Relaxed structures: Mg2Zn3Se5

Films of Mg2Zn3Se5 with (100) faces were cut to different thicknesses. Each has the bulk's composition, and bare surfaces. Indices refer to the conventional cell of the ordered crystal (I-4m2). On the cubic axes of the simpler crystal in which Mg and Zn aren't told apart, (100) is of the type {110}. The in-plane lattice was held at the bulk's, and all atoms relaxed.

Mg2Zn3Se5 (I-4m2), relaxed in HSE06:
{"group": "I-4m2", "cell": {"a": 4.095, "c": 29.122}, "sites": [["Mg", "4e", 0, 0, 0.399], ["Se", "2c", 0, 0.5, 0.25], ["Se", "4f", 0, 0.5, 0.0482], ["Se", "4f", 0, 0.5, 0.6538], ["Zn", "2a", 0, 0, 0], ["Zn", "4e", 0, 0, 0.202]]}

Mg2Zn3Se5 (I-4m2), relaxed in PBEsol:
{"group": "I-4m2", "cell": {"a": 4.056, "c": 28.955}, "sites": [["Mg", "4e", 0, 0, 0.3988], ["Se", "2c", 0, 0.5, 0.25], ["Se", "4f", 0, 0.5, 0.0477], ["Se", "4f", 0, 0.5, 0.6548], ["Zn", "2a", 0, 0, 0], ["Zn", "4e", 0, 0, 0.2024]]}

The (100) surface of Mg2Zn3Se5 (I-4m2), 4.1 Å film, relaxed in HSE06:
20
Lattice="4.0955 0 0 0 29.1225 0 0 0 15.029" pbc="T T F"
Se 0 1.568 6.22
Se 0 13.409 6.35
Se 0 24.892 6.256
Se 0 7.566 6.359
Se 0 19.231 6.42
Mg 2.048 2.639 7.145
Zn 2.048 14.343 7.245
Zn 2.048 20.223 7.232
Mg 2.048 25.952 7.193
Zn 2.048 8.509 7.253
Zn 0 5.661 7.797
Mg 0 11.39 7.836
Zn 0 23.071 7.776
Zn 0 28.904 7.784
Mg 0 17.2 7.884
Se 2.048 4.67 8.609
Se 2.048 22.127 8.67
Se 2.048 27.97 8.679
Se 2.048 10.331 8.773
Se 2.048 16.129 8.809

The (100) surface of Mg2Zn3Se5 (I-4m2), 4.1 Å film, relaxed in PBEsol:
20
Lattice="4.0565 0 0 0 28.9544 0 0 0 15.029" pbc="T T F"
Se 0 1.542 6.212
Se 0 13.36 6.319
Se 0 24.736 6.257
Se 0 7.519 6.355
Se 0 19.145 6.399
Mg 2.028 2.611 7.19
Zn 2.028 14.263 7.249
Zn 2.028 20.112 7.239
Mg 2.028 25.795 7.245
Zn 2.028 8.452 7.263
Zn 0 5.635 7.79
Mg 0 11.317 7.784
Mg 0 17.088 7.839
Zn 0 22.929 7.766
Zn 0 28.74 7.78
Se 2.028 4.667 8.63
Se 2.028 21.996 8.674
Se 2.028 27.837 8.71
Se 2.028 10.259 8.772
Se 2.028 16.019 8.817

The (100) surface of Mg2Zn3Se5 (I-4m2), 4.1 Å film, relaxed in r2SCAN:
20
Lattice="4.0775 0 0 0 29.0186 0 0 0 15.029" pbc="T T F"
Se 0 1.555 6.226
Se 0 13.373 6.342
Se 0 24.793 6.265
Se 0 7.538 6.359
Se 0 19.18 6.418
Mg 2.039 2.626 7.162
Zn 2.039 14.293 7.242
Zn 2.039 20.158 7.233
Mg 2.039 25.853 7.213
Zn 2.039 8.47 7.256
Zn 0 5.649 7.796
Mg 0 11.343 7.816
Zn 0 22.979 7.773
Zn 0 28.802 7.787
Mg 0 17.135 7.867
Se 2.039 4.671 8.611
Se 2.039 22.047 8.67
Se 2.039 27.882 8.687
Se 2.039 10.284 8.764
Se 2.039 16.064 8.803

The (100) surface of Mg2Zn3Se5 (I-4m2), 6.1 Å film, relaxed in HSE06:
30
Lattice="4.0955 0 0 0 29.1225 0 0 0 17.058" pbc="T T F"
Se 0 1.391 6.345
Se 0 13.196 6.346
Se 0 19.116 6.343
Se 0 7.261 6.38
Se 0 24.7 6.351
Mg 2.048 2.708 6.786
Mg 2.048 26.023 6.789
Zn 2.048 8.41 6.91
Zn 2.048 14.335 6.907
Zn 2.048 20.258 6.903
Zn 0 0.212 8.529
Se 2.048 4.572 8.529
Zn 0 6.018 8.529
Se 2.048 10.224 8.529
Mg 0 11.811 8.529
Se 2.048 16.148 8.529
Mg 0 17.739 8.529
Se 2.048 22.064 8.529
Zn 0 23.527 8.529
Se 2.048 27.884 8.529
Zn 2.048 8.41 10.148
Zn 2.048 14.335 10.151
Zn 2.048 20.258 10.155
Mg 2.048 2.708 10.272
Mg 2.048 26.023 10.269
Se 0 1.391 10.713
Se 0 7.261 10.678
Se 0 13.196 10.712
Se 0 19.116 10.715
Se 0 24.7 10.707

The (100) surface of Mg2Zn3Se5 (I-4m2), 6.1 Å film, relaxed in PBEsol:
30
Lattice="4.0565 0 0 0 28.9544 0 0 0 17.058" pbc="T T F"
Se 0 1.343 6.341
Se 0 13.128 6.345
Se 0 19.039 6.342
Se 0 24.526 6.347
Se 0 7.196 6.389
Mg 2.028 2.683 6.806
Mg 2.028 25.874 6.809
Zn 2.028 8.324 6.961
Zn 2.028 14.239 6.962
Zn 2.028 20.153 6.957
Zn 0 0.234 8.529
Se 2.028 4.565 8.529
Zn 0 5.996 8.529
Se 2.028 10.149 8.529
Mg 0 11.755 8.529
Se 2.028 16.066 8.529
Mg 0 17.675 8.529
Se 2.028 21.974 8.529
Zn 0 23.421 8.529
Se 2.028 27.753 8.529
Zn 2.028 8.324 10.097
Zn 2.028 14.239 10.096
Zn 2.028 20.153 10.101
Mg 2.028 25.874 10.248
Mg 2.028 2.683 10.252
Se 0 1.343 10.717
Se 0 7.196 10.669
Se 0 13.128 10.712
Se 0 19.039 10.716
Se 0 24.526 10.711

The (100) surface of Mg2Zn3Se5 (I-4m2), 6.1 Å film, relaxed in r2SCAN:
30
Lattice="4.0775 0 0 0 29.0186 0 0 0 17.058" pbc="T T F"
Se 0 1.372 6.347
Se 0 19.073 6.35
Se 0 7.223 6.388
Se 0 13.157 6.355
Se 0 24.604 6.351
Mg 2.039 2.695 6.783
Mg 2.039 25.935 6.785
Zn 2.039 8.353 6.938
Zn 2.039 14.276 6.938
Zn 2.039 20.196 6.93
Zn 0 0.215 8.529
Se 2.039 4.556 8.529
Zn 0 5.993 8.529
Se 2.039 10.173 8.529
Mg 0 11.763 8.529
Se 2.039 16.097 8.529
Mg 0 17.691 8.529
Se 2.039 22.007 8.529
Zn 0 23.46 8.529
Se 2.039 27.792 8.529
Zn 2.039 8.353 10.12
Zn 2.039 14.276 10.12
Zn 2.039 20.196 10.128
Mg 2.039 2.695 10.275
Mg 2.039 25.935 10.273
Se 0 1.372 10.711
Se 0 7.223 10.67
Se 0 13.157 10.703
Se 0 19.073 10.708
Se 0 24.604 10.707

The (100) surface of Mg2Zn3Se5 (I-4m2), 8.1 Å film, relaxed in HSE06:
40
Lattice="4.0955 0 0 0 29.1225 0 0 0 19.087" pbc="T T F"
Se 0 13.243 6.248
Se 0 19.131 6.225
Se 0 1.37 6.344
Se 0 24.669 6.296
Se 0 7.289 6.394
Zn 2.048 14.309 6.944
Zn 2.048 20.201 6.912
Mg 2.048 2.62 6.991
Zn 2.048 8.383 7.049
Mg 2.048 25.916 6.951
Mg 0 11.757 8.321
Mg 0 17.645 8.296
Zn 0 23.379 8.346
Zn 0 0.111 8.42
Zn 0 5.975 8.454
Se 2.048 4.555 8.62
Se 2.048 10.222 8.608
Se 2.048 16.106 8.563
Se 2.048 21.968 8.562
Se 2.048 27.817 8.621
Se 0 1.544 10.524
Se 0 7.407 10.525
Se 0 13.256 10.466
Se 0 19.117 10.467
Se 0 24.783 10.479
Zn 2.048 20.536 10.633
Zn 2.048 8.817 10.741
Zn 2.048 14.672 10.667
Mg 2.048 3.083 10.791
Mg 2.048 26.318 10.766
Zn 0 22.944 12.038
Mg 0 11.354 12.136
Mg 0 17.182 12.096
Zn 0 28.871 12.143
Zn 0 5.64 12.175
Se 2.048 15.931 12.743
Se 2.048 21.85 12.693
Se 2.048 10.108 12.791
Se 2.048 27.804 12.839
Se 2.048 4.569 12.862

The (100) surface of Mg2Zn3Se5 (I-4m2), 8.1 Å film, relaxed in PBEsol:
40
Lattice="4.0565 0 0 0 28.9544 0 0 0 19.087" pbc="T T F"
Se 0 19.049 6.215
Se 0 1.328 6.346
Se 0 13.203 6.251
Se 0 24.48 6.292
Se 0 7.25 6.423
Zn 2.028 14.23 7.008
Zn 2.028 20.084 6.954
Mg 2.028 25.725 7.018
Mg 2.028 2.573 7.069
Zn 2.028 8.315 7.12
Mg 0 11.702 8.311
Mg 0 17.57 8.287
Zn 0 23.238 8.341
Zn 0 0.109 8.415
Zn 0 5.958 8.47
Se 2.028 4.56 8.638
Se 2.028 10.156 8.645
Se 2.028 16.018 8.601
Se 2.028 21.848 8.573
Se 2.028 27.671 8.639
Se 0 13.194 10.447
Se 0 19.038 10.449
Se 0 24.633 10.442
Se 0 1.541 10.485
Se 0 7.37 10.514
Zn 2.028 20.435 10.617
Zn 2.028 8.76 10.745
Zn 2.028 14.586 10.672
Mg 2.028 3.093 10.8
Mg 2.028 26.18 10.776
Mg 0 17.05 12.018
Zn 0 22.792 11.967
Zn 0 5.607 12.132
Mg 0 11.248 12.069
Zn 0 28.707 12.079
Se 2.028 15.805 12.741
Se 2.028 21.727 12.664
Se 2.028 10.003 12.795
Se 2.028 27.68 12.836
Se 2.028 4.572 12.872

The (100) surface of Mg2Zn3Se5 (I-4m2), 8.1 Å film, relaxed in r2SCAN:
40
Lattice="4.0775 0 0 0 29.0186 0 0 0 19.087" pbc="T T F"
Se 0 19.083 6.231
Se 0 13.21 6.255
Se 0 24.561 6.303
Se 0 1.35 6.352
Se 0 7.259 6.408
Zn 2.039 20.133 6.933
Mg 2.039 2.608 6.999
Zn 2.039 14.255 6.969
Mg 2.039 25.817 6.955
Zn 2.039 8.334 7.078
Mg 0 11.716 8.321
Mg 0 17.591 8.296
Zn 0 0.112 8.427
Zn 0 23.296 8.353
Zn 0 5.961 8.465
Se 2.039 4.549 8.621
Se 2.039 10.178 8.61
Se 2.039 16.048 8.569
Se 2.039 21.895 8.568
Se 2.039 27.72 8.623
Se 0 1.539 10.518
Se 0 7.385 10.519
Se 0 13.211 10.464
Se 0 19.058 10.466
Se 0 24.687 10.477
Zn 2.039 20.47 10.622
Zn 2.039 8.787 10.734
Zn 2.039 14.621 10.66
Mg 2.039 3.081 10.791
Mg 2.039 26.225 10.766
Zn 0 22.843 12.009
Mg 0 11.308 12.132
Mg 0 17.118 12.088
Zn 0 28.764 12.118
Zn 0 5.624 12.154
Se 2.039 15.86 12.735
Se 2.039 21.768 12.678
Se 2.039 10.052 12.784
Se 2.039 27.719 12.832
Se 2.039 4.574 12.856
